Relaxed structures from a DFT study of interstitial Pd in Si3N4 (P63/m)

They can include metastable forms and reference structures, such as a clean host or a free molecule. Learned potentials proposed many of the starting structures, and made any amorphous part.

A periodic cell (N48PdSi36, charge +1, atomic moments summing to 0.9 μB), relaxed in r2SCAN:
85
Lattice="3.8028 -6.5866 5.8122 -7.6055 0 5.8122 -3.8028 -6.5866 -5.8122" pbc="T T T"
N -2.748 -8.841 -2.2
N -6.102 -6.372 -2.172
N -2.479 -4.637 -2.18
Pd -3.811 -6.583 -1.454
N -1.521 -6.793 -0.751
N -1.028 -10.99 -0.736
Si -3.566 -9.321 -0.731
N -5.139 -8.527 -0.743
N -9.012 -6.787 -0.738
Si -6.254 -5.396 -0.708
Si -1.589 -5.027 -0.718
N -4.871 -4.328 -0.724
N -1.387 -1.983 -0.741
Si -0.222 -10.481 0.71
N -7.6 -8.78 0.707
N -2.781 -8.795 0.721
N -0.01 -8.764 0.701
Si -6.015 -8.096 0.727
Si -1.404 -7.751 0.731
Si -8.986 -7.743 0.708
N -6.206 -6.37 0.723
N -2.442 -4.591 0.722
Si -4.029 -3.879 0.732
N -3.809 -2.173 0.726
Si -2.212 -1.521 0.716
Si -2.414 -12.001 2.157
Si -5.404 -11.653 2.175
N -3.808 -10.989 2.188
N -1.036 -10.958 2.168
Si -3.596 -9.271 2.179
N -5.173 -8.552 2.168
N -9.019 -6.795 2.167
N -1.445 -6.785 2.165
Si -6.239 -5.423 2.181
Si 1.381 -5.432 2.168
Si -9.21 -5.069 2.161
Si -1.606 -5.059 2.173
N -7.625 -4.386 2.182
N -4.835 -4.401 2.176
N -0.009 -4.406 2.162
Si -7.409 -2.668 2.17
Si 0.213 -2.701 2.156
N -1.374 -1.988 2.168
N -6.24 -11.201 3.624
Si -7.823 -10.503 3.621
Si -0.25 -10.432 3.62
N -7.593 -8.785 3.621
N -2.79 -8.763 3.626
N -0.007 -8.741 3.617
Si -6.007 -8.101 3.624
Si 1.592 -8.092 3.619
Si -8.973 -7.771 3.597
Si -1.404 -7.724 3.624
N -6.213 -6.378 3.627
N 1.416 -6.375 3.622
N -2.43 -4.596 3.629
Si -4.023 -3.912 3.628
N -6.597 -2.174 3.621
N -3.817 -2.19 3.627
Si -2.228 -1.55 3.607
Si -5.203 -1.149 3.623
Si -5.416 -11.65 5.078
N -3.829 -10.967 5.08
Si -3.6 -9.249 5.081
N -5.183 -8.552 5.077
N -1.431 -6.791 5.08
Si -6.219 -5.431 5.079
Si 1.389 -5.442 5.077
Si -1.607 -5.074 5.081
N -7.605 -4.389 5.074
N -4.826 -4.406 5.08
N -0.009 -4.425 5.084
Si -7.399 -2.667 5.074
N -6.25 -11.201 6.533
N -2.794 -8.758 6.535
Si -6.019 -8.099 6.526
Si -1.396 -7.733 6.534
N -6.21 -6.378 6.526
N 1.43 -6.382 6.536
N -2.426 -4.603 6.533
Si -4.014 -3.911 6.532
N -6.587 -2.177 6.525
N -5.194 -8.563 7.98
N -1.41 -6.788 7.988
N -4.826 -4.409 7.978

A periodic cell (N96PdSi72, charge +2, atomic moments summing to 1.8 μB), relaxed in r2SCAN:
169
Lattice="0 13.1731 0 11.4083 6.5866 0 -3.8028 6.5866 -11.6244" pbc="T T T"
N -2.434 8.548 -10.892
N 1.014 10.999 -10.91
N 3.801 10.973 -10.9
Si -2.214 11.656 -10.9
Si 5.386 11.65 -10.876
Si 2.421 12.014 -10.9
N -2.389 13.381 -10.909
N 5.222 13.378 -10.891
N 1.375 15.139 -10.909
Si -0.206 15.849 -10.9
Si 7.397 15.857 -10.876
N -2.788 17.593 -10.892
N 0.005 17.565 -10.9
N 4.823 17.578 -10.899
N 7.603 17.568 -10.9
Si 1.597 18.243 -10.895
Si -1.374 18.598 -10.876
Si 6.219 18.608 -10.895
N 1.403 19.966 -10.898
N 5.181 21.735 -10.898
Si 3.592 22.428 -10.895
N -0.001 8.783 -9.45
Si 0.208 10.499 -9.455
N -1.378 11.202 -9.452
N 2.396 12.965 -9.452
Si -2.419 14.33 -9.455
Si 2.212 14.69 -9.455
N -1.018 15.352 -9.452
N 3.803 15.367 -9.45
N 7.607 21.955 -9.45
N -1.409 6.378 -9.435
Si -1.589 8.103 -9.433
N 2.783 8.762 -9.445
N 6.228 11.204 -9.435
Si 5.186 14.332 -9.433
N 6.589 15.35 -9.434
Si 4.013 17.085 -9.443
N 2.429 17.789 -9.445
N 6.196 19.555 -9.445
Si 1.382 20.915 -9.443
Si 6.013 21.279 -9.443
Si 7.812 23.671 -9.433
Si -1.383 5.429 -7.981
N -2.425 8.558 -7.984
Si 3.592 9.261 -7.993
N 1.016 10.996 -8.002
N 3.803 10.979 -7.986
Si -2.213 11.657 -8.004
Si 5.394 11.656 -7.981
Si 2.42 12.015 -8.004
N -2.393 13.381 -8.002
N 5.209 13.381 -7.984
N 1.377 15.142 -8.002
Si -0.207 15.848 -8.004
Si 7.398 15.847 -7.981
N -0.001 17.564 -7.986
N 4.822 17.584 -7.992
N 7.607 17.564 -7.986
Si 1.592 18.241 -7.994
Si 6.224 18.605 -7.994
N 1.409 19.965 -7.991
N 5.177 21.73 -7.991
N 8.623 24.167 -7.984
Si 0.209 10.489 -6.561
Si 2.22 14.696 -6.561
Si 8.98 20.921 -6.561
N -1.413 6.378 -6.527
Si 1.386 7.738 -6.541
Si -1.588 8.103 -6.536
N 0.003 8.778 -6.536
N 2.782 8.768 -6.538
Si 7.812 10.497 -6.536
N -1.369 11.211 -6.545
N 6.23 11.208 -6.527
N 2.383 12.968 -6.545
Si 5.185 14.333 -6.536
N -1.014 15.34 -6.545
N 6.591 15.347 -6.527
N 3.805 15.373 -6.536
Si 4.014 17.091 -6.542
N 2.424 17.785 -6.538
N 6.202 19.553 -6.538
Si 6.008 21.277 -6.542
N 7.601 21.955 -6.536
N -0.008 4.382 -5.071
Si 1.59 5.062 -5.09
Si -1.389 5.429 -5.082
N 1.412 6.785 -5.085
N 5.17 8.557 -5.085
Si 3.588 9.265 -5.09
N 1.02 10.986 -5.097
N 3.8 10.989 -5.071
N 8.631 10.978 -5.079
Si 5.396 11.661 -5.082
Si 2.417 12.006 -5.117
N 5.192 13.383 -5.079
N 1.384 15.15 -5.097
N 8.994 15.159 -5.079
Si -0.198 15.85 -5.117
Si 7.401 15.843 -5.081
N 4.826 17.59 -5.085
N 7.617 17.562 -5.071
Si 9.189 18.25 -5.117
Si 6.23 18.606 -5.091
N 9.004 19.97 -5.097
Si 0.234 10.446 -3.662
Si 2.245 14.739 -3.663
Si 8.929 20.92 -3.662
N 2.418 4.593 -3.633
N 6.221 6.384 -3.633
Si 1.391 7.729 -3.637
Si 5.998 8.104 -3.637
N -0.001 8.766 -3.626
N 2.769 8.782 -3.633
N 7.592 8.791 -3.626
Si 7.812 10.512 -3.63
N 6.235 11.212 -3.63
N 2.305 12.973 -3.626
N 9.989 12.967 -3.63
Si 5.198 14.325 -3.63
Si 9.806 14.682 -3.63
N -0.979 15.267 -3.625
N 6.593 15.34 -3.629
N 3.817 15.376 -3.626
Si 4.019 17.1 -3.637
N 10.084 17.866 -3.625
Pd 0 13.173 -2.908
N 0.001 4.407 -2.186
Si 1.602 5.078 -2.182
Si 6.21 5.435 -2.182
N 1.419 6.793 -2.182
N 5.173 8.547 -2.183
Si 3.597 9.248 -2.182
N 3.817 10.969 -2.186
N 8.639 10.977 -2.179
N 0.979 11.08 -2.187
Si 5.41 11.655 -2.175
Si 10.017 12.031 -2.175
N 5.187 13.376 -2.179
N 1.324 15.066 -2.187
N 8.99 15.166 -2.179
Si 7.389 15.833 -2.175
N 4.816 17.592 -2.183
N 7.591 17.557 -2.186
N 9.104 19.959 -2.187
Si -0.234 2.727 -2.15
Si 2.479 12.013 -2.15
Si 9.164 18.194 -2.15
Si 4.007 3.917 -0.731
N 2.415 4.601 -0.733
N 6.216 6.377 -0.733
Si 1.389 7.744 -0.731
Si 8.991 7.753 -0.695
Si 6.012 8.098 -0.73
N 0.008 8.791 -0.741
N 2.778 8.781 -0.733
N 7.609 8.771 -0.741
N 10.388 8.773 -0.715
Si 0.199 10.497 -0.696
Si 7.82 10.494 -0.722
N 6.239 11.202 -0.727
N 2.404 12.963 -0.715
N 9.996 12.975 -0.727
Si 5.178 14.327 -0.721
Si 2.218 14.683 -0.696
Si 9.818 14.698 -0.722
N 6.582 15.343 -0.727
N 3.791 15.371 -0.741
N 10.025 17.783 -0.715

A periodic cell (N96PdSi72), relaxed in r2SCAN:
169
Lattice="0 13.1731 0 11.4083 6.5866 0 -3.8028 6.5866 -11.6244" pbc="T T T"
N -2.429 8.551 -10.899
N 1.015 11.003 -10.896
N 3.806 10.986 -10.89
Si -2.208 11.654 -10.896
Si 5.397 11.657 -10.899
Si 2.42 12.02 -10.896
N -2.386 13.379 -10.895
N 5.219 13.381 -10.899
N 1.373 15.137 -10.895
Si -0.21 15.846 -10.896
Si 7.398 15.844 -10.899
N -2.788 17.588 -10.9
N -0.007 17.563 -10.891
N 4.823 17.59 -10.896
N 7.611 17.558 -10.891
Si 1.584 18.232 -10.888
Si -1.385 18.605 -10.899
Si 6.236 18.601 -10.888
N 1.415 19.962 -10.896
N 5.172 21.728 -10.896
Si 3.59 22.447 -10.888
N -1.409 6.381 -9.447
Si -1.589 8.105 -9.448
N 0.003 8.782 -9.446
N 2.785 8.764 -9.438
Si 0.211 10.5 -9.444
N -1.374 11.202 -9.443
N 6.231 11.203 -9.447
N 2.394 12.968 -9.443
Si -2.42 14.328 -9.444
Si 5.185 14.331 -9.448
Si 2.211 14.692 -9.444
N -1.019 15.349 -9.442
N 6.588 15.349 -9.447
N 3.803 15.37 -9.446
Si 4.013 17.088 -9.442
N 2.427 17.789 -9.439
N 6.198 19.553 -9.439
Si 1.385 20.914 -9.442
Si 6.012 21.277 -9.442
N 7.605 21.953 -9.446
Si 7.814 23.67 -9.448
Si -1.382 5.43 -7.997
N -2.427 8.555 -7.996
Si 3.594 9.262 -7.987
N 1.019 10.997 -7.991
N 3.804 10.978 -7.992
Si -2.211 11.655 -7.992
Si 5.394 11.655 -7.996
Si 2.421 12.017 -7.992
N -2.393 13.379 -7.99
N 5.214 13.38 -7.996
N 1.376 15.143 -7.99
Si -0.209 15.848 -7.992
Si 7.398 15.848 -7.997
N 0 17.564 -7.992
N 4.821 17.585 -7.99
N 7.606 17.564 -7.992
Si 1.591 18.241 -7.987
Si 6.225 18.604 -7.988
N 1.411 19.965 -7.99
N 5.178 21.729 -7.99
N 8.623 24.171 -7.996
N -1.408 6.379 -6.546
Si 1.383 7.742 -6.537
Si -1.593 8.104 -6.543
N -0.001 8.781 -6.538
N 2.784 8.763 -6.537
Si 0.209 10.498 -6.539
Si 7.815 10.501 -6.543
N -1.374 11.203 -6.54
N 6.23 11.203 -6.546
N 2.394 12.967 -6.54
Si 5.188 14.328 -6.543
Si 2.213 14.691 -6.539
N -1.018 15.349 -6.54
N 3.805 15.368 -6.538
N 6.588 15.35 -6.546
Si 4.013 17.086 -6.537
N 2.429 17.788 -6.537
N 6.197 19.555 -6.538
Si 8.988 20.917 -6.539
Si 6.014 21.278 -6.537
N 7.606 21.957 -6.538
N 0.006 4.385 -5.092
Si 1.595 5.068 -5.085
Si -1.369 5.428 -5.096
N 1.417 6.793 -5.086
N 5.175 8.551 -5.086
Si 3.592 9.259 -5.085
N 1.014 11.002 -5.087
N 3.796 10.976 -5.092
N 8.625 11.003 -5.089
Si 5.386 11.646 -5.096
Si 2.418 12.018 -5.088
N 5.218 13.375 -5.089
N 1.374 15.137 -5.087
N 8.975 15.141 -5.089
Si -0.208 15.845 -5.088
Si 7.393 15.86 -5.096
N 4.818 17.589 -5.086
N 7.609 17.572 -5.093
Si 9.2 18.244 -5.088
Si 6.223 18.606 -5.085
N 9.022 19.967 -5.087
N 6.204 11.149 -3.652
N 10.06 12.971 -3.652
N 6.553 15.402 -3.652
N -1.017 2.178 -3.633
N 2.426 4.617 -3.631
N 6.197 6.379 -3.631
Si 1.386 7.742 -3.632
Si 6.013 8.103 -3.632
N 0.006 8.787 -3.636
N 2.787 8.764 -3.631
N 7.608 8.774 -3.636
Si 0.21 10.503 -3.634
Si 7.812 10.489 -3.647
N 2.395 12.966 -3.634
Si 5.179 14.337 -3.647
Si 2.208 14.69 -3.633
Si 9.828 14.693 -3.647
N 3.796 15.37 -3.636
Si 4.012 17.088 -3.632
N 10.032 17.789 -3.634
Si 8.992 20.913 -3.633
Si -0.209 2.679 -2.181
N 0 4.394 -2.179
Si 1.592 5.07 -2.178
Si 6.223 5.429 -2.179
N 1.416 6.795 -2.179
N 5.178 8.55 -2.179
Si 3.596 9.261 -2.178
N 1.018 11.002 -2.181
N 3.806 10.978 -2.179
N 8.628 10.977 -2.18
Si 5.408 11.64 -2.179
Si 2.425 12.015 -2.181
Si 10.032 12.035 -2.18
Pd 7.606 13.175 -2.178
N 5.194 13.386 -2.18
N 1.372 15.14 -2.181
N 8.997 15.157 -2.18
Si 7.378 15.843 -2.18
N 4.816 17.588 -2.179
N 7.605 17.562 -2.179
Si 9.194 18.238 -2.181
N 9.02 19.964 -2.181
Si 4.012 3.915 -0.725
N 2.426 4.617 -0.725
N 6.197 6.378 -0.726
Si 1.386 7.742 -0.725
Si 8.992 7.74 -0.728
Si 6.013 8.103 -0.725
N 0.007 8.787 -0.724
N 2.787 8.764 -0.725
N 7.608 8.774 -0.724
N 10.391 8.764 -0.728
Si 0.211 10.503 -0.729
Si 7.812 10.488 -0.714
N 6.204 11.148 -0.708
N 2.395 12.966 -0.729
N 10.061 12.971 -0.708
Si 5.179 14.338 -0.713
Si 2.208 14.69 -0.728
Si 9.828 14.693 -0.714
N 3.796 15.371 -0.724
N 6.553 15.402 -0.707
N 10.032 17.789 -0.728

A periodic cell (N96PdSi72, charge -2), relaxed in r2SCAN:
169
Lattice="0 13.1731 0 11.4083 6.5866 0 -3.8028 6.5866 -11.6244" pbc="T T T"
N 0.963 11.12 -10.97
N 5.317 21.928 -10.957
N -2.468 8.542 -10.911
N 3.805 10.947 -10.907
Si -2.167 11.636 -10.87
Si 5.381 11.621 -10.902
Si 2.441 12.002 -10.915
N -2.375 13.373 -10.902
N 5.212 13.373 -10.904
N 1.388 15.146 -10.899
Si -0.201 15.839 -10.901
Si 7.38 15.866 -10.9
N -2.775 17.578 -10.905
N -0.007 17.553 -10.9
N 4.828 17.607 -10.898
N 7.614 17.579 -10.897
Si 1.561 18.271 -10.913
Si -1.384 18.61 -10.901
Si 6.246 18.634 -10.902
N 1.244 19.961 -10.945
Si 3.547 22.323 -10.761
N -0.077 8.72 -9.45
Si 0.444 10.371 -9.451
N -1.001 15.333 -9.451
N -1.47 6.363 -9.447
Si -1.637 8.094 -9.448
N 2.21 9.381 -9.447
N -1.315 11.157 -9.449
N 6.253 11.236 -9.446
N 2.42 12.96 -9.45
Si -2.417 14.325 -9.448
Si 5.182 14.317 -9.447
Si 2.221 14.673 -9.449
N 3.804 15.377 -9.448
N 6.569 15.365 -9.446
Si 4.016 17.091 -9.448
N 2.43 17.839 -9.448
N 6.222 19.59 -9.449
Pd 3.686 20.19 -9.444
Si 1.421 20.937 -9.448
Si 5.988 21.356 -9.447
N 7.634 21.962 -9.446
Si 7.821 23.675 -9.446
Si 3.549 9.149 -8.132
Si -1.385 5.437 -7.992
N 1.243 6.788 -7.951
N -2.468 8.542 -7.987
N 3.805 10.947 -7.987
Si -2.167 11.634 -8.027
Si 5.381 11.622 -7.99
Si 2.441 12.002 -7.984
N -2.376 13.371 -7.995
N 5.211 13.374 -7.989
N 1.387 15.145 -8
Si -0.202 15.837 -8.001
Si 7.38 15.866 -7.991
N -0.01 17.551 -7.996
N 4.827 17.609 -7.998
N 7.613 17.579 -7.999
Si 1.558 18.271 -7.984
Si 6.246 18.633 -7.995
N 8.633 24.163 -7.986
N 0.963 11.12 -7.933
N 5.32 21.929 -7.935
N 2.789 8.73 -6.564
N -1.431 6.391 -6.535
Si 1.353 7.762 -6.54
Si -1.601 8.123 -6.547
N -0.017 8.818 -6.527
Si 0.196 10.541 -6.533
Si 7.826 10.509 -6.535
N -1.403 11.199 -6.526
N 6.254 11.233 -6.525
N 2.431 12.983 -6.533
Si 5.179 14.333 -6.546
Si 2.221 14.697 -6.545
N -0.993 15.336 -6.542
N 3.806 15.39 -6.547
N 6.57 15.372 -6.532
Si 4.008 17.107 -6.549
N 2.421 17.809 -6.546
N 6.199 19.585 -6.543
Si 9.012 20.906 -6.543
Si 6.055 21.329 -6.532
N 7.658 21.964 -6.499
N -0.003 4.4 -5.094
Si 1.584 5.089 -5.092
Si -1.383 5.447 -5.085
N 1.39 6.807 -5.079
N 5.198 8.577 -5.08
Si 3.599 9.258 -5.131
N 1.012 11.026 -5.076
N 3.805 10.982 -5.088
N 8.632 11.009 -5.077
Si 5.396 11.666 -5.089
Si 2.428 12.028 -5.089
N 5.21 13.394 -5.085
N 1.381 15.154 -5.092
N 8.969 15.154 -5.088
Si -0.204 15.855 -5.091
Si 7.386 15.859 -5.077
N 4.809 17.612 -5.097
N 7.587 17.578 -5.08
Si 9.183 18.242 -5.085
Si 6.215 18.629 -5.094
N 9.021 19.967 -5.082
N 2.798 8.768 -3.652
N -1.018 2.186 -3.639
N 2.415 4.624 -3.643
N 6.202 6.396 -3.637
Si 1.386 7.76 -3.636
Si 6.02 8.12 -3.631
N 0.001 8.797 -3.64
N 7.611 8.798 -3.623
Si 0.211 10.514 -3.632
Si 7.816 10.515 -3.631
N 6.233 11.222 -3.631
N 2.401 12.982 -3.635
N 9.995 12.986 -3.634
Si 5.185 14.346 -3.635
Si 2.211 14.705 -3.636
Si 9.813 14.713 -3.639
N 3.801 15.387 -3.645
N 6.589 15.361 -3.617
Si 4.005 17.105 -3.645
N 10.029 17.795 -3.635
Si 8.988 20.924 -3.637
Si -0.219 2.688 -2.182
N -0.017 4.406 -2.191
N 4.811 4.442 -2.203
Si 1.576 5.077 -2.188
Si 6.229 5.44 -2.183
N 1.416 6.8 -2.19
N 5.188 8.571 -2.179
Si 3.601 9.269 -2.195
N 1.026 11.01 -2.187
N 3.805 10.988 -2.181
N 8.617 11.021 -2.177
Si 5.392 11.677 -2.183
Si 2.423 12.032 -2.184
Si 10.018 12.043 -2.178
N 5.19 13.395 -2.192
N 1.364 15.153 -2.188
N 8.993 15.162 -2.187
N 7.605 17.568 -2.178
Si 9.198 18.245 -2.178
N 9.016 19.975 -2.186
Si 7.396 15.845 -2.139
N 0.052 8.791 -0.767
N 3.783 15.406 -0.752
Si 3.995 3.955 -0.744
N 2.396 4.613 -0.749
N 6.231 6.398 -0.741
Si 1.409 7.737 -0.73
Si 8.982 7.742 -0.725
Si 6.026 8.112 -0.728
N 2.813 8.753 -0.738
N 7.612 8.803 -0.724
N 10.373 8.782 -0.733
Si 0.221 10.509 -0.731
Si 7.814 10.52 -0.724
N 6.229 11.227 -0.727
N 2.374 12.977 -0.734
N 10 12.999 -0.729
Si 5.154 14.349 -0.732
Si 2.201 14.707 -0.726
Si 9.857 14.744 -0.738
N 6.588 15.319 -0.705
N 10.056 17.818 -0.741

A periodic cell (N96PdSi72, charge -1, atomic moments summing to 0.6 μB), relaxed in r2SCAN:
169
Lattice="0 13.1731 0 11.4083 6.5866 0 -3.8028 6.5866 -11.6244" pbc="T T T"
N -2.429 8.56 -10.896
N 1.019 11.001 -10.891
N 3.793 10.974 -10.88
Si 5.388 11.635 -10.889
Si -2.202 11.65 -10.896
Si 2.419 12.019 -10.896
N -2.383 13.371 -10.89
N 5.208 13.367 -10.896
N 1.371 15.132 -10.891
Si -0.211 15.836 -10.896
Si 7.39 15.857 -10.889
N 0.007 17.549 -10.88
N -2.773 17.578 -10.896
N 4.81 17.598 -10.892
N 7.614 17.569 -10.88
Si 1.593 18.236 -10.895
Si -1.363 18.599 -10.889
Si 6.226 18.598 -10.895
N 1.434 19.963 -10.892
N 5.17 21.704 -10.892
Si 3.596 22.43 -10.895
N -1.408 6.376 -9.434
Si -1.594 8.1 -9.444
N 0.001 8.774 -9.442
N 2.785 8.762 -9.44
Si 0.212 10.491 -9.445
N -1.37 11.198 -9.441
N 6.233 11.198 -9.434
N 2.394 12.965 -9.441
Si -2.421 14.325 -9.445
Si 5.189 14.32 -9.444
Si 2.215 14.688 -9.445
N -1.018 15.341 -9.441
N 6.589 15.344 -9.434
N 3.808 15.364 -9.442
Si 4.013 17.083 -9.444
N 2.427 17.781 -9.44
N 6.202 19.549 -9.44
Si 1.387 20.91 -9.443
Si 6.014 21.271 -9.443
N 7.606 21.953 -9.442
Si 7.82 23.671 -9.444
Si -1.379 5.425 -7.987
N -2.427 8.549 -7.988
Si 3.595 9.258 -7.99
N 1.02 10.992 -7.993
N 3.804 10.974 -7.99
Si 5.396 11.649 -7.987
Si -2.208 11.65 -7.993
Si 2.422 12.013 -7.993
N -2.391 13.374 -7.993
N 5.217 13.374 -7.988
N 1.377 15.138 -7.993
Si -0.208 15.841 -7.993
Si 7.398 15.843 -7.987
N 0.001 17.557 -7.989
N 4.824 17.579 -7.99
N 7.61 17.56 -7.989
Si 1.592 18.235 -7.99
Si 6.228 18.598 -7.99
N 1.411 19.96 -7.99
N 5.18 21.725 -7.99
N 8.625 24.168 -7.988
N -1.403 6.375 -6.538
Si 1.383 7.738 -6.538
Si -1.591 8.098 -6.535
N 0 8.779 -6.54
N 2.785 8.756 -6.542
Si 0.214 10.497 -6.537
Si 7.816 10.496 -6.535
N -1.371 11.2 -6.545
N 6.23 11.195 -6.537
N 2.393 12.963 -6.545
Si 5.19 14.324 -6.535
Si 2.209 14.687 -6.537
N -1.016 15.342 -6.545
N 6.588 15.348 -6.537
N 3.804 15.361 -6.54
Si 4.014 17.078 -6.538
N 2.432 17.784 -6.542
N 6.197 19.551 -6.542
Si 8.991 20.907 -6.537
Si 6.018 21.274 -6.538
N 7.61 21.951 -6.539
N 0.009 4.395 -5.099
Si 1.601 5.063 -5.086
Si -1.379 5.425 -5.083
N 1.42 6.785 -5.092
N 5.174 8.546 -5.091
Si 3.592 9.25 -5.086
N 1.029 10.99 -5.085
N 3.809 10.963 -5.099
N 8.614 11.01 -5.087
Si 5.395 11.649 -5.083
Si 2.438 12.013 -5.09
N 5.237 13.376 -5.087
N 1.375 15.147 -5.085
N 8.973 15.118 -5.087
Si 7.399 15.844 -5.083
Si -0.216 15.856 -5.09
N 4.821 17.587 -5.092
N 7.597 17.561 -5.099
Si 9.192 18.222 -5.09
Si 6.222 18.605 -5.086
N 9.011 19.954 -5.085
N -1.082 2.249 -3.668
N 2.497 12.981 -3.668
N 10.001 17.688 -3.668
N 2.439 4.619 -3.635
N 6.187 6.379 -3.636
Si 1.388 7.723 -3.631
Si 6.002 8.105 -3.631
N 0 8.748 -3.648
N 2.789 8.746 -3.636
N 7.584 8.794 -3.648
Si 0.21 10.464 -3.641
Si 7.806 10.506 -3.63
N 6.217 11.203 -3.627
N 10.005 12.946 -3.628
Si 5.203 14.328 -3.63
Si 2.24 14.7 -3.641
Si 9.814 14.671 -3.63
N 3.832 15.376 -3.648
N 6.601 15.355 -3.627
Si 4.025 17.091 -3.631
Si 8.965 20.926 -3.641
Si -0.216 2.579 -2.177
N -0.004 4.342 -2.178
Si 1.578 5.031 -2.179
Si 6.261 5.429 -2.179
N 1.41 6.769 -2.179
N 8.866 6.819 -2.178
N 5.164 8.563 -2.179
Si 3.575 9.286 -2.179
N 1.069 10.845 -2.178
N 3.769 11.001 -2.178
N 8.605 11.007 -2.178
Si 5.367 11.656 -2.177
Si 10.037 11.984 -2.177
Si 2.348 12.065 -2.177
Pd 0.002 13.168 -2.171
N 5.238 13.385 -2.177
N 8.981 15.113 -2.178
N 1.48 15.253 -2.178
Si 7.419 15.864 -2.177
N 4.841 17.586 -2.179
N 7.649 17.576 -2.178
Si 9.282 18.274 -2.177
Si 4.025 3.918 -0.727
N 2.439 4.62 -0.723
N 6.186 6.379 -0.723
Si 1.388 7.723 -0.726
Si 8.966 7.753 -0.715
Si 6.002 8.104 -0.727
N 0.001 8.748 -0.709
N 2.789 8.745 -0.722
N 7.583 8.793 -0.709
N 10.324 8.84 -0.686
Si 0.21 10.465 -0.715
Si 7.806 10.505 -0.725
N 6.217 11.202 -0.727
N 10.006 12.947 -0.727
N 2.502 12.981 -0.687
Si 5.202 14.328 -0.725
Si 2.239 14.699 -0.715
Si 9.815 14.672 -0.725
N 3.831 15.377 -0.709
N 6.6 15.356 -0.727
N 9.998 17.684 -0.686
